Relaxed structures: Co2Al2Ge

Superlattices of Co2Al2Ge and Co2Al2Ga were built with (0001) interfaces. Each has n planes of Ge and then n of Ga, and n was varied. Indices refer to the conventional cell of the ordered crystal (P-3m1). Each stands free: its atoms and lattice relaxed, so the two kinds of layer share one in-plane lattice. The two pure crystals are given unstrained, in the same structure.

Co2Al2Ge (P-3m1), relaxed in PBEsol (GPAW):
{"group": "P-3m1", "cell": {"a": 3.947, "c": 4.915}, "sites": [["Al", "2d", "1/3", "2/3", 0.64], ["Co", "2d", "1/3", "2/3", 0.1405], ["Ge", "1a", 0, 0, 0]]}

Co4Al4GaGe (P-3m1), 1 + 1 superlattice, relaxed in PBEsol (GPAW):
{"group": "P-3m1", "cell": {"a": 3.972, "c": 9.773}, "sites": [["Al", "2d", "1/3", "2/3", 0.1779], ["Al", "2d", "1/3", "2/3", 0.681], ["Co", "2d", "1/3", "2/3", 0.4306], ["Co", "2d", "1/3", "2/3", 0.9287], ["Ga", "1a", 0, 0, 0], ["Ge", "1b", 0, 0, 0.5]]}

Co4Al4GaGe (P-3m1), 2 + 2 superlattice, relaxed in r2SCAN (VASP):
{"group": "P-3m1", "cell": {"a": 3.962, "c": 19.522}, "sites": [["Al", "2d", "1/3", "2/3", 0.2135], ["Al", "2d", "1/3", "2/3", 0.4647], ["Al", "2d", "1/3", "2/3", 0.7155], ["Al", "2d", "1/3", "2/3", 0.9642], ["Co", "2d", "1/3", "2/3", 0.089], ["Co", "2d", "1/3", "2/3", 0.3395], ["Co", "2d", "1/3", "2/3", 0.5899], ["Co", "2d", "1/3", "2/3", 0.8399], ["Ga", "2c", 0, 0, 0.1251], ["Ge", "2c", 0, 0, 0.3747]]}

Co4Al4GaGe (P-3m1), 2 + 2 superlattice, relaxed in PBEsol (GPAW):
{"group": "P-3m1", "cell": {"a": 3.971, "c": 19.565}, "sites": [["Al", "2d", "1/3", "2/3", 0.2139], ["Al", "2d", "1/3", "2/3", 0.465], ["Al", "2d", "1/3", "2/3", 0.7156], ["Al", "2d", "1/3", "2/3", 0.9645], ["Co", "2d", "1/3", "2/3", 0.0893], ["Co", "2d", "1/3", "2/3", 0.3398], ["Co", "2d", "1/3", "2/3", 0.5902], ["Co", "2d", "1/3", "2/3", 0.84], ["Ga", "2c", 0, 0, 0.1251], ["Ge", "2c", 0, 0, 0.3748]]}

Co2Al2Ga (P-3m1), relaxed in PBEsol (GPAW):
{"group": "P-3m1", "cell": {"a": 3.996, "c": 4.861}, "sites": [["Al", "2d", "1/3", "2/3", 0.6422], ["Co", "2d", "1/3", "2/3", 0.1409], ["Ga", "1a", 0, 0, 0]]}
